Crystal record: TaMnNi5Rh (Pmmm)

TaMnNi5Rh was built from TaFeRh6 (P4/mmm) by replacing Fe by Mn, then replacing 83.3% of the Rh by Ni in an ordered pattern.

We optimised the atoms and lattice with plane-wave r2SCAN in VASP, keeping the symmetry. We then ran PBEsol+SOC (VASP) on the result. For comparison we relaxed it with PBEsol (VASP).

Computing times, on virtual CPUs of a shared Intel Xeon server
Method | k-points | One run
r2SCAN (VASP) | 7×7×9 | not given
PBEsol (VASP) | 7×7×9 | not given
PBEsol+SOC (VASP) | 7×7×9 | not given
r2SCAN+rVV10 (VASP) | 7×7×9 | not given
PBEsol+DMFT (w2dynamics) | 10×8×8 | 14 min on 16 CPUs
One run is the wall time to compute the 8-atom cell from scratch, at fixed geometry with those k-points, plus any analysis of its bands, orbitals and charges, which differs between methods. DMFT's k-points and times are for primitive cells, which can have fewer atoms, and one run covers its bands and all the iterations of its loop.

r2SCAN tends to overstate a metal's moments. The formation energy's elemental references include antiferromagnetic fcc Mn. The density of states is a broadened average over interpolated bands, and can be 20% or more from the value at the Fermi level itself. Bulk TaMnNi5Rh was computed with parallel spins. At its relaxed geometry under PBEsol, one antiparallel start ends about 170 meV per magnetic atom higher, and no other order was tried. That test may not hold for r2SCAN, which finds much larger moments.

The crystal is orthorhombic (Pmmm). Its primitive cell in extended XYZ format, in Å:
8
Lattice="5.168 0 0 0 5.1374 0 0 0 3.6552" pbc="T T T"
Mn 2.584 2.569 0
Ni 0 2.569 0
Ni 1.264 1.319 1.828
Ni 3.904 3.818 1.828
Ni 3.904 1.319 1.828
Ni 1.264 3.818 1.828
Rh 2.584 0 0
Ta 0 0 0

At 0 K, the machine-learned potential MACE-MPA-0 finds no imaginary vibration in a supercell of 64 atoms.

Property | Method and value
Formation energy (eV/atom) | r2SCAN gives −0.295, PBEsol gives −0.257
Spin moment per atom (μB) | r2SCAN gives 0.67, PBEsol gives 0.51, PBEsol+SOC gives 0.53
Volume per atom (Å³) | r2SCAN gives 12.13, PBEsol gives 11.82
Density of states within 0.4 eV of E_F (states/eV per atom) | r2SCAN gives 0.60, PBEsol gives 0.83, PBEsol+SOC gives 0.85

It has no band gap in r2SCAN, and the states at the Fermi level are mainly Ni d. Dynamical mean-field theory (PBEsol+DMFT in w2dynamics; U = 6 eV and J = 0.76 eV on Mn d; U = 8.5 eV and J = 0.93 eV on Ni d; U = 4.5 eV and J = 0.67 eV on Rh d) describes the paramagnet at 600 K. Such results depend on U and J. The paramagnet is a metal whose carriers scatter off the localised d electrons of Mn, so no mass enhancement is given. It has unscreened d moments of up to 3.7 μB.